Relaxed structures: CaCo2SiGe

One point defect at a time was put into CaCo2SiGe: Ca vacancy; Ge vacancy; N interstitial. The perfect cell has 25 atoms. Its lattice was held, and the atoms relaxed.

CaCo2SiGe (I4mm), relaxed in r2SCAN+SOC:
{"group": "I4mm", "cell": {"a": 3.897, "c": 10.096}, "sites": [["Ca", "2a", 0, 0, 0.9998], ["Co", "4b", 0, 0.5, 0.2553], ["Ge", "2a", 0, 0, 0.6302], ["Si", "2a", 0, 0, 0.3642]]}

A neutral Ca vacancy in CaCo2SiGe (I4mm), 25-atom cell, relaxed in r2SCAN:
{"group": "I4", "cell": {"a": 8.714, "c": 10.095}, "sites": [["Ca", "8c", 0.1002, 0.6977, 0.9003], ["Co", "4b", 0, 0.5, 0.1549], ["Co", "8c", 0.1006, 0.2004, 0.6587], ["Co", "8c", 0.1007, 0.2007, 0.1517], ["Ge", "2a", 0, 0, 0.0298], ["Ge", "8c", 0.0972, 0.7064, 0.5301], ["Si", "2a", 0, 0, 0.7659], ["Si", "8c", 0.0979, 0.7042, 0.2639]]}

A neutral Ca vacancy in CaCo2SiGe (I4mm), 25-atom cell, relaxed in PBEsol:
{"group": "I4", "cell": {"a": 8.667, "c": 10.017}, "sites": [["Ca", "8c", 0.0995, 0.6979, 0.9002], ["Co", "4b", 0, 0.5, 0.1547], ["Co", "8c", 0.1008, 0.2007, 0.6591], ["Co", "8c", 0.101, 0.201, 0.1513], ["Ge", "2a", 0, 0, 0.0282], ["Ge", "8c", 0.0968, 0.707, 0.5282], ["Si", "2a", 0, 0, 0.7676], ["Si", "8c", 0.0974, 0.7046, 0.2658]]}

A neutral Ca vacancy in CaCo2SiGe (I4mm), 25-atom cell, relaxed in r2SCAN+SOC:
{"group": "I4", "cell": {"a": 8.714, "c": 10.096}, "sites": [["Ca", "8c", 0.1002, 0.6977, 0.9003], ["Co", "4b", 0, 0.5, 0.1549], ["Co", "8c", 0.1006, 0.2004, 0.6587], ["Co", "8c", 0.1007, 0.2007, 0.1517], ["Ge", "2a", 0, 0, 0.0298], ["Ge", "8c", 0.0973, 0.7063, 0.5301], ["Si", "2a", 0, 0, 0.7658], ["Si", "8c", 0.0979, 0.7042, 0.2639]]}

A neutral Ge vacancy in CaCo2SiGe (I4mm), 25-atom cell, relaxed in r2SCAN:
{"group": "I4", "cell": {"a": 8.714, "c": 10.095}, "sites": [["Ca", "2a", 0, 0, 0.4021], ["Ca", "8c", 0.0988, 0.7055, 0.9009], ["Co", "4b", 0, 0.5, 0.156], ["Co", "8c", 0.098, 0.1928, 0.159], ["Co", "8c", 0.0982, 0.204, 0.652], ["Ge", "8c", 0.1062, 0.6966, 0.5326], ["Si", "2a", 0, 0, 0.7505], ["Si", "8c", 0.0983, 0.7002, 0.2632]]}

A neutral Ge vacancy in CaCo2SiGe (I4mm), 25-atom cell, relaxed in PBEsol:
{"group": "I4", "cell": {"a": 8.667, "c": 10.017}, "sites": [["Ca", "2a", 0, 0, 0.4036], ["Ca", "8c", 0.0989, 0.7052, 0.9004], ["Co", "4b", 0, 0.5, 0.1563], ["Co", "8c", 0.0959, 0.1888, 0.1569], ["Co", "8c", 0.0981, 0.2042, 0.6523], ["Ge", "8c", 0.1068, 0.6963, 0.5314], ["Si", "2a", 0, 0, 0.7535], ["Si", "8c", 0.0982, 0.7004, 0.2653]]}

A neutral Ge vacancy in CaCo2SiGe (I4mm), 25-atom cell, relaxed in r2SCAN+SOC:
{"group": "I4", "cell": {"a": 8.714, "c": 10.096}, "sites": [["Ca", "2a", 0, 0, 0.402], ["Ca", "8c", 0.0987, 0.7056, 0.9009], ["Co", "4b", 0, 0.5, 0.156], ["Co", "8c", 0.0981, 0.1931, 0.1591], ["Co", "8c", 0.0982, 0.204, 0.6519], ["Ge", "8c", 0.1061, 0.6966, 0.5325], ["Si", "2a", 0, 0, 0.7505], ["Si", "8c", 0.0983, 0.7001, 0.2632]]}

A neutral N interstitial in CaCo2SiGe (I4mm), 25-atom cell, relaxed in r2SCAN:
{"group": "I4", "cell": {"a": 8.714, "c": 10.095}, "sites": [["Ca", "2a", 0, 0, 0.3955], ["Ca", "8c", 0.0942, 0.7208, 0.8947], ["Co", "4b", 0, 0.5, 0.1501], ["Co", "8c", 0.1057, 0.2075, 0.6373], ["Co", "8c", 0.107, 0.2104, 0.1616], ["Ge", "2a", 0, 0, 0.0703], ["Ge", "8c", 0.0977, 0.6944, 0.5188], ["N", "2a", 0, 0, 0.8914], ["Si", "2a", 0, 0, 0.7247], ["Si", "8c", 0.0989, 0.6943, 0.2644]]}

A neutral N interstitial in CaCo2SiGe (I4mm), 25-atom cell, relaxed in PBEsol:
{"group": "I4", "cell": {"a": 8.667, "c": 10.017}, "sites": [["Ca", "2a", 0, 0, 0.3952], ["Ca", "8c", 0.0941, 0.7218, 0.8948], ["Co", "4b", 0, 0.5, 0.1501], ["Co", "8c", 0.1061, 0.2083, 0.6368], ["Co", "8c", 0.1077, 0.2117, 0.1621], ["Ge", "2a", 0, 0, 0.0722], ["Ge", "8c", 0.0973, 0.6942, 0.5172], ["N", "2a", 0, 0, 0.8917], ["Si", "2a", 0, 0, 0.7232], ["Si", "8c", 0.0988, 0.6941, 0.2659]]}

A neutral N interstitial in CaCo2SiGe (I4mm), 25-atom cell, relaxed in r2SCAN+SOC:
{"group": "I4", "cell": {"a": 8.714, "c": 10.096}, "sites": [["Ca", "2a", 0, 0, 0.3954], ["Ca", "8c", 0.0942, 0.7208, 0.8947], ["Co", "4b", 0, 0.5, 0.1501], ["Co", "8c", 0.1057, 0.2075, 0.6373], ["Co", "8c", 0.1071, 0.2104, 0.1616], ["Ge", "2a", 0, 0, 0.0703], ["Ge", "8c", 0.0976, 0.6944, 0.5188], ["N", "2a", 0, 0, 0.8915], ["Si", "2a", 0, 0, 0.7247], ["Si", "8c", 0.0988, 0.6943, 0.2644]]}
